Computed properties of RbSnInBr5Cl (P1)

RbSnInBr5Cl was derived from RbSnInCl6 (P312) by replacing 83.3% of the Cl by Br in an ordered pattern.

Method
Our DFT code relaxed the cell in PBEsol, with our DFT code's soft PAW datasets, plane waves to 420 eV, Gaussian smearing of 0.02 eV. That geometry also served for G0W0@r2SCAN (VASP).

Computing times, on virtual CPUs of a shared AMD EPYC server
Method | k-points | One run
PBEsol (our DFT code) | 4×4×4 | 92 s on 1 CPU
HISS (our DFT code) | 3×3×3 | 87 s on 2 CPUs
HSE06 (our DFT code) | 3×3×3 | 86 s on 2 CPUs
G0W0@r2SCAN (VASP) | 2×2×2 | not given
evGW0@r2SCAN (VASP) | 2×2×2 | not given
One run is the wall time to compute the 9-atom cell from scratch, at fixed geometry with those k-points, plus any analysis of its bands, orbitals and charges, which differs between methods. Semilocal runs correct the energies, forces and stresses of HISS (our DFT code) and HSE06 (our DFT code) for a coarse k-mesh, and a single run's time leaves them out.

The G0W0@r2SCAN gap is rough, as its basis and k-mesh aren't fully converged. The formation energy's elemental references include the Br2 molecule. A review of the runs doubts the band gap from HISS (our DFT code) and HSE06 (our DFT code), as the k-points may have missed a band edge, or a crossing of bands.

Structure
data_RbSnInBr5Cl
_symmetry_space_group_name_H-M 'P1'
_symmetry_Int_Tables_number 1
_cell_length_a 7.248
_cell_length_b 7.272
_cell_length_c 7.306
_cell_angle_alpha 91.17
_cell_angle_beta 119.23
_cell_angle_gamma 91.38
loop_
_atom_site_label
_atom_site_fract_x
_atom_site_fract_y
_atom_site_fract_z
Br1 0.0116 0.287 0.6316
Br2 0.6035 0.2833 0.9713
Br3 0.3585 0.2778 0.3826
Cl1 0.6312 0.6953 0.6648
Br4 0.3593 0.7259 0.9753
Br5 0.0512 0.7201 0.3867
Rb1 0.9801 0.9976 0.9826
In1 0.337 0.5027 0.6691
Sn1 0.6677 0.5102 0.336

Properties
Method | Band gap (eV) | Formation energy (eV/atom) | Volume per atom (Å³)
PBEsol | 2.02 | −1.192 | 37.30
G0W0@r2SCAN | 4.01 | n/a | n/a

In PBEsol the gap is indirect; the valence edge is mainly Br p and Sn s; the conduction edge is mainly In s and Br p. The self-consistent evGW0@r2SCAN in the program VASP gives a band gap of 4.20 eV. r2SCAN in our DFT code has no result, as its relaxation didn't settle in 14 steps. The machine-learned potential PET-MAD-S 1.6 has no result, as it relaxes the crystal to another structure.

Stability
At 0 K, PBEsol finds a vibration that is very soft or unstable, though the hybrid HISS in our DFT code finds no imaginary vibration at the zone centre.